Monoclinic Zn3Hg4STe6 from first principles

This crystal was derived from Cd3Hg4STe6 (Cm; itself made from HgTe by substitution) by replacing Cd by Zn.

Structure relaxed by HSE06 in the program VASP. Relaxed separately: r2SCAN (VASP) and the machine-learned potential PET-MAD-S 1.6.

Computing times, on virtual CPUs of a shared Intel Xeon server
Method | k-points | One run
HSE06 (VASP) | 3×3×1 | 6 min on 8 CPUs
r2SCAN (VASP) | 6×6×2 | 5.8 min on 16 CPUs
HSEsol (VASP) | 3×3×1 | 3.2 min on 12 CPUs
PET-MAD-S 1.6 | n/a | under 1 s on 1 CPU
One run is the wall time to compute the 14-atom cell from scratch, at fixed geometry with those k-points, plus any analysis of its bands, orbitals and charges, which differs between methods. Semilocal runs correct the energies, forces and stresses of HSE06 (VASP) for a coarse k-mesh, and a single run's time leaves them out.

Spin-orbit coupling is left out of the properties listed below, though the crystal holds Hg and Te. The formation energy's elemental references include the S8 molecule. The HSE06 k-mesh is coarse, which can put its gap about 0.1 eV off.

data_Zn3Hg4STe6
_symmetry_space_group_name_H-M 'Cm'
_symmetry_Int_Tables_number 8
_cell_length_a 14.772
_cell_length_b 4.431
_cell_length_c 13.323
_cell_angle_alpha 90
_cell_angle_beta 95.68
_cell_angle_gamma 90
loop_
_atom_site_label
_atom_site_fract_x
_atom_site_fract_y
_atom_site_fract_z
S1 0.614 0 0.6683
Zn1 0.9989 0 0.0034
Zn2 0.2848 0 0.1329
Zn3 0.1398 0 0.5893
Te1 0.0384 0 0.4115
Te2 0.4602 0 0.1031
Te3 0.9009 0 0.8262
Te4 0.3117 0 0.5457
Te5 0.7514 0 0.2349
Te6 0.1721 0 0.9634
Hg1 0.4478 0 0.7118
Hg2 0.8485 0 0.4267
Hg3 0.7104 0 0.8427
Hg4 0.571 0 0.29

Band gap (eV): HSE06 gives 0.69, r2SCAN gives 0.23
Formation energy (eV/atom): HSE06 gives −0.407, r2SCAN gives −0.348, PET-MAD-S 1.6 gives −0.376
Volume per atom (Å³): HSE06 gives 30.99, r2SCAN gives 30.83, PET-MAD-S 1.6 gives 30.78
Bulk modulus (GPa): PET-MAD-S 1.6 gives 44

In HSE06 the valence edge is mainly Te p; the conduction edge is mainly Te s, Hg s and Zn s.

At 0 K, PET-MAD-S 1.6 finds no imaginary vibration in a supercell of 56 atoms.